Relaxed structures: BAlNSb

Hydrostatic pressure was applied to BAlNSb. The atoms and the lattice relaxed at each pressure.

BAlNSb (Pmm2), unstable to distortion according to a learned potential, relaxed in PBEsol (VASP):
{"group": "Pmm2", "cell": {"a": 2.757, "b": 3.779, "c": 5.553}, "sites": [["Al", "1d", 0.5, 0.5, 0.3508], ["B", "1a", 0, 0, 0.096], ["N", "1c", 0.5, 0, 0.2282], ["Sb", "1b", 0, 0.5, 0.825]]}

BAlNSb (Pmm2), at 3 GPa, relaxed in PBEsol (VASP):
{"group": "Pmm2", "cell": {"a": 2.759, "b": 3.746, "c": 5.4}, "sites": [["Al", "1d", 0.5, 0.5, 0.3524], ["B", "1a", 0, 0, 0.0945], ["N", "1c", 0.5, 0, 0.2317], ["Sb", "1b", 0, 0.5, 0.8214]]}

BAlNSb (Pmm2), at 6 GPa, relaxed in PBEsol (VASP):
{"group": "Pmm2", "cell": {"a": 2.754, "b": 3.72, "c": 5.305}, "sites": [["Al", "1d", 0.5, 0.5, 0.353], ["B", "1a", 0, 0, 0.0937], ["N", "1c", 0.5, 0, 0.234], ["Sb", "1b", 0, 0.5, 0.8192]]}

BAlNSb (Pmm2), at 9 GPa, relaxed in PBEsol (VASP):
{"group": "Pmm2", "cell": {"a": 2.746, "b": 3.699, "c": 5.232}, "sites": [["Al", "1d", 0.5, 0.5, 0.353], ["B", "1a", 0, 0, 0.0934], ["N", "1c", 0.5, 0, 0.2359], ["Sb", "1b", 0, 0.5, 0.8177]]}

BAlNSb (Pmm2), at 12 GPa, relaxed in PBEsol (VASP):
{"group": "Pmm2", "cell": {"a": 2.738, "b": 3.68, "c": 5.168}, "sites": [["Al", "1d", 0.5, 0.5, 0.3527], ["B", "1a", 0, 0, 0.0933], ["N", "1c", 0.5, 0, 0.2377], ["Sb", "1b", 0, 0.5, 0.8164]]}
